Relaxed structures: Pd12Au3Sb

In Pd12Au3Sb, one Au atom in 6 (site 1 of 2) was replaced by In or Pt. All runs used one cell of 32 atoms, in which the atoms and the lattice relaxed.

In substituting for Au (site 1 of 2) in Pd12Au3Sb (P4/mmm), 1 in 6, relaxed in r2SCAN:
{"group": "I4/mmm", "cell": {"a": 5.671, "c": 31.311}, "sites": [["Au", "2b", 0, 0, 0.5], ["Au", "4e", 0, 0, 0.1244], ["Au", "4e", 0, 0, 0.3753], ["In", "2a", 0, 0, 0], ["Pd", "4c", 0, 0.5, 0], ["Pd", "4d", 0, 0.5, 0.25], ["Pd", "8g", 0, 0.5, 0.1247], ["Pd", "16m", 0.2497, 0.2497, 0.0622], ["Pd", "16m", 0.2499, 0.2499, 0.312], ["Sb", "4e", 0, 0, 0.2497]]}

In substituting for Au (site 1 of 2) in Pd12Au3Sb (P4/mmm), 1 in 6, relaxed in PBEsol:
{"group": "I4/mmm", "cell": {"a": 5.607, "c": 31.232}, "sites": [["Au", "2b", 0, 0, 0.5], ["Au", "4e", 0, 0, 0.1243], ["Au", "4e", 0, 0, 0.3754], ["In", "2a", 0, 0, 0], ["Pd", "4c", 0, 0.5, 0], ["Pd", "4d", 0, 0.5, 0.25], ["Pd", "8g", 0, 0.5, 0.1247], ["Pd", "16m", 0.2499, 0.2499, 0.4377], ["Pd", "16m", 0.2499, 0.2499, 0.3124], ["Sb", "4e", 0, 0, 0.2498]]}

Pt substituting for Au (site 1 of 2) in Pd12Au3Sb (P4/mmm), 1 in 6, relaxed in r2SCAN:
{"group": "I4/mmm", "cell": {"a": 5.651, "c": 31.298}, "sites": [["Au", "2b", 0, 0, 0.5], ["Au", "4e", 0, 0, 0.1247], ["Au", "4e", 0, 0, 0.3766], ["Pd", "4c", 0, 0.5, 0], ["Pd", "4d", 0, 0.5, 0.25], ["Pd", "8g", 0, 0.5, 0.1241], ["Pd", "16m", 0.2473, 0.2473, 0.0614], ["Pd", "16m", 0.2496, 0.2496, 0.3123], ["Pt", "2a", 0, 0, 0], ["Sb", "4e", 0, 0, 0.2499]]}

Pt substituting for Au (site 1 of 2) in Pd12Au3Sb (P4/mmm), 1 in 6, relaxed in PBEsol:
{"group": "I4/mmm", "cell": {"a": 5.587, "c": 31.219}, "sites": [["Au", "2b", 0, 0, 0.5], ["Au", "4e", 0, 0, 0.1245], ["Au", "4e", 0, 0, 0.3767], ["Pd", "4c", 0, 0.5, 0], ["Pd", "4d", 0, 0.5, 0.25], ["Pd", "8g", 0, 0.5, 0.124], ["Pd", "16m", 0.2476, 0.2476, 0.0614], ["Pd", "16m", 0.2496, 0.2496, 0.3127], ["Pt", "2a", 0, 0, 0], ["Sb", "4e", 0, 0, 0.2499]]}
